Relaxed structures: RuO2

In RuO2, every Ru atom was replaced by Sn or Hf. Each began in the structure of RuO2, and the atoms and the lattice relaxed within its symmetry.

HfO2 (P42/mnm), held on the lattice of RuO2, relaxed in PBE:
{"group": "P4_2/mnm", "cell": {"a": 4.523, "c": 3.119}, "sites": [["Hf", "2a", 0, 0, 0], ["O", "4f", 0.195, 0.805, 0.5]]}
